Relaxed structures: Li2BeSiTe4

In Li2BeSiTe4, one Li atom in 8 (site 1 of 2) was replaced by Na, Co or Zn. All runs used one cell of 32 atoms, in which the atoms and the lattice relaxed.

Na substituting for Li (site 1 of 2) in Li2BeSiTe4 (I-4), 1 in 8, relaxed in r2SCAN (VASP):
{"group": "I-4", "cell": {"a": 9.058, "c": 21.921}, "sites": [["Be", "4e", 0, 0, 0.248], ["Be", "4f", 0, 0.5, 0.5005], ["Li", "2b", 0, 0, 0.5], ["Li", "2c", 0, 0.5, 0.25], ["Li", "2d", 0, 0.5, 0.75], ["Li", "8g", 0.2463, 0.7515, 0.3737], ["Na", "2a", 0, 0, 0], ["Si", "8g", 0.2471, 0.7522, 0.626], ["Te", "8g", 0.0184, 0.281, 0.9354], ["Te", "8g", 0.019, 0.7727, 0.6922], ["Te", "8g", 0.02, 0.2695, 0.4408], ["Te", "8g", 0.0201, 0.7691, 0.1894]]}

Na substituting for Li (site 1 of 2) in Li2BeSiTe4 (I-4), 1 in 8, relaxed in PBEsol (GPAW):
{"group": "I-4", "cell": {"a": 9.057, "c": 21.435}, "sites": [["Be", "4e", 0, 0, 0.2476], ["Be", "4f", 0, 0.5, 0.5006], ["Li", "2b", 0, 0, 0.5], ["Li", "2c", 0, 0.5, 0.25], ["Li", "2d", 0, 0.5, 0.75], ["Li", "8g", 0.2445, 0.7522, 0.3731], ["Na", "2a", 0, 0, 0], ["Si", "8g", 0.2473, 0.7521, 0.626], ["Te", "8g", 0.0168, 0.2822, 0.9352], ["Te", "8g", 0.0189, 0.7734, 0.6932], ["Te", "8g", 0.0194, 0.7696, 0.19], ["Te", "8g", 0.0199, 0.2701, 0.4418]]}

Co substituting for Li (site 1 of 2) in Li2BeSiTe4 (I-4), 1 in 8, spin-polarized, relaxed in r2SCAN (VASP):
{"group": "I-4", "cell": {"a": 8.804, "c": 22.397}, "sites": [["Be", "4e", 0, 0, 0.2515], ["Be", "4f", 0, 0.5, 0.0012], ["Co", "2a", 0, 0, 0], ["Li", "2b", 0, 0, 0.5], ["Li", "2c", 0, 0.5, 0.25], ["Li", "2d", 0, 0.5, 0.75], ["Li", "8g", 0.2478, 0.2503, 0.1243], ["Si", "8g", 0.247, 0.7524, 0.1245], ["Te", "8g", 0.0135, 0.2578, 0.9432], ["Te", "8g", 0.015, 0.7687, 0.1907], ["Te", "8g", 0.0163, 0.766, 0.6885], ["Te", "8g", 0.017, 0.2682, 0.44]]}

Co substituting for Li (site 1 of 2) in Li2BeSiTe4 (I-4), 1 in 8, spin-polarized, relaxed in PBEsol (GPAW):
{"group": "I-4", "cell": {"a": 8.739, "c": 22.145}, "sites": [["Be", "4e", 0, 0, 0.2521], ["Be", "4f", 0, 0.5, 0.0012], ["Co", "2a", 0, 0, 0], ["Li", "2b", 0, 0, 0.5], ["Li", "2c", 0, 0.5, 0.25], ["Li", "2d", 0, 0.5, 0.75], ["Li", "8g", 0.2471, 0.2493, 0.124], ["Si", "8g", 0.2463, 0.7536, 0.1243], ["Te", "8g", 0.0123, 0.2548, 0.9451], ["Te", "8g", 0.0137, 0.7693, 0.1916], ["Te", "8g", 0.015, 0.7656, 0.6885], ["Te", "8g", 0.0161, 0.2684, 0.4403]]}

Zn substituting for Li (site 1 of 2) in Li2BeSiTe4 (I-4), 1 in 8, relaxed in r2SCAN (VASP):
{"group": "I-4", "cell": {"a": 8.809, "c": 22.611}, "sites": [["Be", "4e", 0, 0, 0.252], ["Be", "4f", 0, 0.5, 0.0037], ["Li", "2b", 0, 0, 0.5], ["Li", "2c", 0, 0.5, 0.25], ["Li", "2d", 0, 0.5, 0.75], ["Li", "8g", 0.2467, 0.7499, 0.3742], ["Si", "8g", 0.2446, 0.7495, 0.1259], ["Te", "8g", 0.0096, 0.2651, 0.9407], ["Te", "8g", 0.0109, 0.769, 0.1915], ["Te", "8g", 0.0143, 0.2672, 0.4396], ["Te", "8g", 0.0161, 0.7657, 0.6889], ["Zn", "2a", 0, 0, 0]]}

Zn substituting for Li (site 1 of 2) in Li2BeSiTe4 (I-4), 1 in 8, relaxed in PBEsol (GPAW):
{"group": "I-4", "cell": {"a": 8.76, "c": 22.325}, "sites": [["Be", "4e", 0, 0, 0.2524], ["Be", "4f", 0, 0.5, 0.003], ["Li", "2b", 0, 0, 0.5], ["Li", "2c", 0, 0.5, 0.25], ["Li", "2d", 0, 0.5, 0.75], ["Li", "8g", 0.2457, 0.7499, 0.3734], ["Si", "8g", 0.244, 0.7499, 0.1257], ["Te", "8g", 0.0079, 0.2651, 0.9408], ["Te", "8g", 0.0102, 0.7696, 0.1924], ["Te", "8g", 0.0136, 0.2676, 0.4403], ["Te", "8g", 0.0159, 0.7658, 0.6894], ["Zn", "2a", 0, 0, 0]]}
